Relaxed structures: Ta2TiSi3C6

Shear strain was applied to Ta2TiSi3C6 between [0001] and [11-20]. The strain is the decrease of the right angle between them, in hundredths of a radian. Indices refer to the conventional cell of the ordered crystal (P3m1). Only the atoms relaxed in the strained cells.

Ta2TiSi3C6 (P3m1), relaxed in r2SCAN+SOC (our DFT code):
{"group": "P3m1", "cell": {"a": 3.207, "c": 16.236}, "sites": [["C", "1a", 0, 0, 0.223], ["C", "1a", 0, 0, 0.5283], ["C", "1b", "1/3", "2/3", 0.3758], ["C", "1b", "1/3", "2/3", 0.884], ["C", "1c", "2/3", "1/3", 0.0348], ["C", "1c", "2/3", "1/3", 0.7033], ["Si", "1a", 0, 0, 0.3416], ["Si", "1b", "1/3", "2/3", 0.0023], ["Si", "1b", "1/3", "2/3", 0.4958], ["Ta", "1c", "2/3", "1/3", 0.1691], ["Ta", "1c", "2/3", "1/3", 0.8293], ["Ti", "1a", 0, 0, 0.659]]}

Ta2TiSi3C6 (P3m1), relaxed in TM (VASP):
{"group": "P3m1", "cell": {"a": 3.196, "c": 16.217}, "sites": [["C", "1a", 0, 0, 0.2237], ["C", "1a", 0, 0, 0.5272], ["C", "1b", "1/3", "2/3", 0.3756], ["C", "1b", "1/3", "2/3", 0.885], ["C", "1c", "2/3", "1/3", 0.0345], ["C", "1c", "2/3", "1/3", 0.7035], ["Si", "1a", 0, 0, 0.3422], ["Si", "1b", "1/3", "2/3", 0.003], ["Si", "1b", "1/3", "2/3", 0.4955], ["Ta", "1c", "2/3", "1/3", 0.1689], ["Ta", "1c", "2/3", "1/3", 0.8292], ["Ti", "1a", 0, 0, 0.658]]}

Ta2TiSi3C6 (P3m1), relaxed in HISS (our DFT code):
{"group": "P3m1", "cell": {"a": 3.197, "c": 16.1}, "sites": [["C", "1a", 0, 0, 0.2229], ["C", "1a", 0, 0, 0.5287], ["C", "1b", "1/3", "2/3", 0.3761], ["C", "1b", "1/3", "2/3", 0.8829], ["C", "1c", "2/3", "1/3", 0.0341], ["C", "1c", "2/3", "1/3", 0.7025], ["Si", "1a", 0, 0, 0.3425], ["Si", "1b", "1/3", "2/3", 0.0018], ["Si", "1b", "1/3", "2/3", 0.4962], ["Ta", "1c", "2/3", "1/3", 0.1695], ["Ta", "1c", "2/3", "1/3", 0.8294], ["Ti", "1a", 0, 0, 0.6596]]}

Ta2TiSi3C6 (P3m1), +1.2% shear strain between [0001] and [11-20], relaxed in r2SCAN (our DFT code):
12
Lattice="0.0096 1.6045 -2.7791 0.0096 1.6045 2.7791 16.2319 0.0975 0" pbc="T T T"
C 0.573 1.615 -0.929
Ta 2.754 1.631 -0.926
C 11.425 1.667 -0.924
Ta 13.472 1.706 -0.93
C 3.619 0.025 0.001
Si 5.564 3.239 0.002
C 8.594 3.234 0.002
Ti 10.717 3.272 0.002
Si 0.047 1.617 0.924
C 6.109 1.632 0.928
Si 8.058 1.632 0.929
C 14.359 1.706 0.922

Ta2TiSi3C6 (P3m1), +1.2% shear strain between [0001] and [11-20], relaxed in PBEsol (our DFT code):
12
Lattice="0.0096 1.5984 -2.7685 0.0096 1.5984 2.7685 16.1934 0.0972 0" pbc="T T T"
C 0.576 1.61 -0.925
Ta 2.745 1.626 -0.922
C 11.388 1.659 -0.922
Ta 13.427 1.701 -0.926
C 3.613 0.025 0.001
Si 5.561 3.226 0.002
C 8.576 3.22 0.002
Ti 10.684 3.258 0.001
Si 0.048 1.612 0.92
C 6.099 1.626 0.924
Si 8.048 1.625 0.925
C 14.322 1.7 0.92

Ta2TiSi3C6 (P3m1), +1.2% shear strain between [0001] and [11-20], relaxed in r2SCAN+SOC (our DFT code):
12
Lattice="0.0096 1.6036 -2.7774 0.0096 1.6036 2.7774 16.2361 0.0975 0" pbc="T T T"
Ti 10.709 1.667 -2.777
C 0.574 1.612 -0.928
Ta 2.754 1.63 -0.925
C 11.428 1.667 -0.925
Ta 13.473 1.705 -0.929
C 3.621 0.025 0.001
Si 5.566 3.237 0.001
C 8.597 3.232 0.002
Si 0.047 1.615 0.924
C 6.111 1.632 0.927
Si 8.059 1.632 0.928
C 14.363 1.704 0.923

Ta2TiSi3C6 (P3m1), +1.2% shear strain between [0001] and [11-20], relaxed in HSE06 (our DFT code):
12
Lattice="0.0096 1.6033 -2.777 0.0096 1.6033 2.777 16.1702 0.0975 0" pbc="T T T"
C 0.566 1.618 -0.931
Ta 2.749 1.629 -0.926
C 11.369 1.665 -0.922
Ta 13.417 1.708 -0.934
C 3.604 0.022 0
Si 5.556 3.234 0.004
C 8.568 3.228 0.006
Ti 10.681 3.268 0.004
Si 0.043 1.62 0.921
C 6.09 1.629 0.93
Si 8.034 1.628 0.931
C 14.288 1.711 0.916

Ta2TiSi3C6 (P3m1), +1.2% shear strain between [0001] and [11-20], relaxed in HISS (our DFT code):
12
Lattice="0.0095 1.599 -2.7696 0.0095 1.599 2.7696 16.0946 0.0972 0" pbc="T T T"
C 0.558 1.612 -0.928
Ta 2.739 1.625 -0.924
C 11.315 1.66 -0.919
Ta 13.358 1.702 -0.931
C 3.587 0.023 0
Si 5.531 3.226 0.004
C 8.529 3.22 0.006
Ti 10.636 3.259 0.004
Si 0.04 1.614 0.918
C 6.062 1.625 0.927
Si 7.995 1.624 0.929
C 14.219 1.706 0.913

Ta2TiSi3C6 (P3m1), +2.4% shear strain between [0001] and [11-20], relaxed in r2SCAN (our DFT code):
12
Lattice="0.0192 1.6045 -2.7791 0.0192 1.6045 2.7791 16.2319 0.1951 0" pbc="T T T"
C 0.583 1.625 -0.933
Ta 2.764 1.658 -0.925
C 11.436 1.73 -0.923
Ta 13.481 1.808 -0.938
C 3.619 0.05 0.002
Si 5.583 3.268 0.005
C 8.613 3.258 0.008
Ti 10.735 3.334 0.004
Si 0.057 1.629 0.919
C 6.118 1.66 0.932
Si 8.067 1.659 0.934
C 14.369 1.807 0.914

Ta2TiSi3C6 (P3m1), +2.4% shear strain between [0001] and [11-20], relaxed in PBEsol (our DFT code):
12
Lattice="0.0192 1.5984 -2.7685 0.0192 1.5984 2.7685 16.1934 0.1943 0" pbc="T T T"
C 0.586 1.623 -0.932
Ta 2.755 1.654 -0.921
C 11.399 1.715 -0.919
Ta 13.437 1.807 -0.934
C 3.613 0.052 0.003
C 8.595 3.242 0.009
Si 5.58 3.255 0.006
Ti 10.702 3.315 0.004
Si 0.058 1.628 0.914
Si 8.057 1.65 0.931
C 6.108 1.652 0.929
C 14.332 1.805 0.91

Ta2TiSi3C6 (P3m1), +2.4% shear strain between [0001] and [11-20], relaxed in r2SCAN+SOC (our DFT code):
12
Lattice="0.0192 1.6036 -2.7774 0.0192 1.6036 2.7774 16.2361 0.1949 0" pbc="T T T"
C 0.584 1.621 -0.932
Ta 2.764 1.657 -0.924
C 11.439 1.731 -0.925
Ta 13.483 1.805 -0.934
C 3.621 0.05 0.003
Si 5.585 3.268 0.005
C 8.616 3.258 0.007
Ti 10.737 3.335 0.001
Si 0.056 1.625 0.919
C 6.12 1.66 0.931
Si 8.068 1.66 0.933
C 14.373 1.804 0.917

Ta2TiSi3C6 (P3m1), +2.4% shear strain between [0001] and [11-20], relaxed in HSE06 (our DFT code):
12
Lattice="0.0192 1.6033 -2.777 0.0192 1.6033 2.777 16.1702 0.1949 0" pbc="T T T"
Ti 10.681 1.729 -2.771
C 0.575 1.63 -0.937
Ta 2.758 1.654 -0.926
C 11.38 1.731 -0.921
Ta 13.427 1.808 -0.942
C 3.604 0.045 0.001
Si 5.575 3.263 0.01
C 8.588 3.252 0.015
Si 0.054 1.634 0.915
C 6.1 1.656 0.936
Si 8.043 1.654 0.939
C 14.298 1.811 0.905

Ta2TiSi3C6 (P3m1), +2.4% shear strain between [0001] and [11-20], relaxed in HISS (our DFT code):
12
Lattice="0.0191 1.599 -2.7696 0.0191 1.599 2.7696 16.0946 0.1944 0" pbc="T T T"
Ti 10.635 1.725 -2.765
C 0.567 1.622 -0.933
Ta 2.748 1.649 -0.924
C 11.326 1.727 -0.92
Ta 13.367 1.8 -0.938
C 3.587 0.045 0
C 8.549 3.246 0.014
Si 5.549 3.256 0.009
Si 0.05 1.625 0.913
C 6.072 1.654 0.932
Si 8.004 1.652 0.936
C 14.228 1.805 0.904

Ta2TiSi3C6 (P3m1), +3.6% shear strain between [0001] and [11-20], relaxed in r2SCAN (our DFT code):
12
Lattice="0.0288 1.6045 -2.7791 0.0288 1.6045 2.7791 16.2319 0.2926 0" pbc="T T T"
C 0.593 1.633 -0.941
Ta 2.774 1.686 -0.923
C 11.446 1.791 -0.925
Ta 13.49 1.909 -0.945
C 3.619 0.077 0.006
Si 5.602 3.299 0.011
C 8.632 3.283 0.015
Ti 10.753 3.396 0.003
Si 0.066 1.64 0.912
C 6.128 1.689 0.938
Si 8.076 1.687 0.941
C 14.38 1.908 0.906

Ta2TiSi3C6 (P3m1), +3.6% shear strain between [0001] and [11-20], relaxed in PBEsol (our DFT code):
12
Lattice="0.0288 1.5984 -2.7685 0.0288 1.5984 2.7685 16.1934 0.2915 0" pbc="T T T"
C 0.597 1.634 -0.945
Ta 2.765 1.685 -0.918
C 11.41 1.771 -0.917
Ta 13.445 1.915 -0.95
C 3.614 0.08 0.008
Si 5.599 3.283 0.016
C 8.614 3.261 0.021
Ti 10.72 3.373 0.007
Si 0.068 1.642 0.901
C 6.116 1.677 0.939
Si 8.065 1.673 0.944
C 14.343 1.912 0.894

Ta2TiSi3C6 (P3m1), +3.6% shear strain between [0001] and [11-20], relaxed in r2SCAN+SOC (our DFT code):
12
Lattice="0.0288 1.6036 -2.7774 0.0288 1.6036 2.7774 16.2361 0.2924 0" pbc="T T T"
C 0.595 1.628 -0.941
Ta 2.774 1.686 -0.921
C 11.449 1.792 -0.925
Ta 13.492 1.907 -0.944
C 3.622 0.078 0.007
Si 5.604 3.298 0.011
C 8.635 3.282 0.015
Ti 10.755 3.396 0.002
Si 0.066 1.636 0.911
C 6.13 1.689 0.938
Si 8.077 1.687 0.94
C 14.384 1.905 0.906

Ta2TiSi3C6 (P3m1), +3.6% shear strain between [0001] and [11-20], relaxed in TM (VASP):
12
Lattice="0.0288 1.5977 -2.7673 0.0288 1.5977 2.7673 16.2195 0.2913 0" pbc="T T T"
Ta 13.476 1.926 -0.955
C 0.59 1.647 -0.948
Ta 2.768 1.686 -0.923
C 11.445 1.75 -0.902
C 3.629 0.081 0.002
Si 5.607 3.28 0.015
C 8.607 3.255 0.023
Ti 10.727 3.352 0.021
Si 0.079 1.655 0.897
C 6.12 1.675 0.938
Si 8.063 1.667 0.945
C 14.384 1.925 0.887

Ta2TiSi3C6 (P3m1), +3.6% shear strain between [0001] and [11-20], relaxed in HISS (our DFT code):
12
Lattice="0.0286 1.599 -2.7696 0.0286 1.599 2.7696 16.0946 0.2916 0" pbc="T T T"
C 0.575 1.634 -0.937
Ta 2.758 1.674 -0.923
C 11.336 1.791 -0.923
Ta 13.377 1.899 -0.944
C 3.587 0.068 0.002
Si 5.567 3.286 0.015
C 8.57 3.271 0.021
Ti 10.674 3.388 0.003
Si 0.061 1.639 0.908
C 6.081 1.682 0.939
Si 8.013 1.681 0.943
C 14.239 1.904 0.896
